Relaxed structures: Sr3Pt

In Sr3Pt, every Pt atom was replaced by Ni, Pd or Ir. Each began in the structure of Sr3Pt, and the atoms and the lattice relaxed within its symmetry.

Sr3Pt (P6322), relaxed in r2SCAN:
{"group": "P6_322", "cell": {"a": 7.429, "c": 7.111}, "sites": [["Pt", "2d", "1/3", "2/3", 0.75], ["Sr", "6g", 0, 0.345, 0.5]]}

Sr3Pt (P6322), relaxed in PBEsol:
{"group": "P6_322", "cell": {"a": 7.305, "c": 6.997}, "sites": [["Pt", "2d", "1/3", "2/3", 0.75], ["Sr", "6g", 0, 0.3428, 0.5]]}

Sr3Pt (P6322), relaxed in r2SCAN+rVV10:
{"group": "P6_322", "cell": {"a": 7.379, "c": 7.07}, "sites": [["Pt", "2d", "1/3", "2/3", 0.75], ["Sr", "6g", 0, 0.3432, 0.5]]}

Sr3Pt (P6322), relaxed in HSE06:
{"group": "P6_322", "cell": {"a": 7.456, "c": 7.138}, "sites": [["Pt", "2d", "1/3", "2/3", 0.75], ["Sr", "6g", 0, 0.3455, 0.5]]}

Sr3Ni (P6322), relaxed in r2SCAN:
{"group": "P6_322", "cell": {"a": 7.343, "c": 7.046}, "sites": [["Ni", "2d", "1/3", "2/3", 0.75], ["Sr", "6g", 0, 0.3451, 0.5]]}

Sr3Ni (P6322), relaxed in PBEsol:
{"group": "P6_322", "cell": {"a": 7.198, "c": 6.899}, "sites": [["Ni", "2d", "1/3", "2/3", 0.75], ["Sr", "6g", 0, 0.3437, 0.5]]}

Sr3Ni (P6322), relaxed in r2SCAN+rVV10:
{"group": "P6_322", "cell": {"a": 7.296, "c": 7.005}, "sites": [["Ni", "2d", "1/3", "2/3", 0.75], ["Sr", "6g", 0, 0.3438, 0.5]]}

Sr3Ni (P6322), relaxed in HSE06:
{"group": "P6_322", "cell": {"a": 7.369, "c": 7.073}, "sites": [["Ni", "2d", "1/3", "2/3", 0.75], ["Sr", "6g", 0, 0.3455, 0.5]]}

Sr3Pd (P6322), relaxed in r2SCAN:
{"group": "P6_322", "cell": {"a": 7.458, "c": 7.192}, "sites": [["Pd", "2d", "1/3", "2/3", 0.75], ["Sr", "6g", 0, 0.3418, 0.5]]}

Sr3Pd (P6322), relaxed in PBEsol:
{"group": "P6_322", "cell": {"a": 7.328, "c": 7.058}, "sites": [["Pd", "2d", "1/3", "2/3", 0.75], ["Sr", "6g", 0, 0.34, 0.5]]}

Sr3Pd (P6322), relaxed in r2SCAN+rVV10:
{"group": "P6_322", "cell": {"a": 7.408, "c": 7.15}, "sites": [["Pd", "2d", "1/3", "2/3", 0.75], ["Sr", "6g", 0, 0.3403, 0.5]]}

Sr3Pd (P6322), relaxed in HSE06:
{"group": "P6_322", "cell": {"a": 7.498, "c": 7.228}, "sites": [["Pd", "2d", "1/3", "2/3", 0.75], ["Sr", "6g", 0, 0.3416, 0.5]]}

Sr3Ir (P6322), relaxed in PBEsol:
{"group": "P6_322", "cell": {"a": 7.17, "c": 6.939}, "sites": [["Ir", "2d", "1/3", "2/3", 0.75], ["Sr", "6g", 0, 0.3429, 0.5]]}

Sr3Ir (P6322), relaxed in r2SCAN+rVV10:
{"group": "P6_322", "cell": {"a": 7.244, "c": 7.015}, "sites": [["Ir", "2d", "1/3", "2/3", 0.75], ["Sr", "6g", 0, 0.344, 0.5]]}

Sr3Ir (P6322), relaxed in HSE06:
{"group": "P6_322", "cell": {"a": 7.303, "c": 7.052}, "sites": [["Ir", "2d", "1/3", "2/3", 0.75], ["Sr", "6g", 0, 0.3466, 0.5]]}

Sr3Ni (P6322), held on the lattice of Sr3Pt, relaxed in r2SCAN:
{"group": "P6_322", "cell": {"a": 7.429, "c": 7.11}, "sites": [["Ni", "2d", "1/3", "2/3", 0.75], ["Sr", "6g", 0, 0.3475, 0.5]]}

Sr3Ni (P6322), held on the lattice of Sr3Pt, relaxed in PBEsol:
{"group": "P6_322", "cell": {"a": 7.305, "c": 6.997}, "sites": [["Ni", "2d", "1/3", "2/3", 0.75], ["Sr", "6g", 0, 0.3471, 0.5]]}

Sr3Ni (P6322), held on the lattice of Sr3Pt, relaxed in r2SCAN+rVV10:
{"group": "P6_322", "cell": {"a": 7.38, "c": 7.069}, "sites": [["Ni", "2d", "1/3", "2/3", 0.75], ["Sr", "6g", 0, 0.3461, 0.5]]}

Sr3Ni (P6322), held on the lattice of Sr3Pt, relaxed in HSE06:
{"group": "P6_322", "cell": {"a": 7.456, "c": 7.138}, "sites": [["Ni", "2d", "1/3", "2/3", 0.75], ["Sr", "6g", 0, 0.3479, 0.5]]}
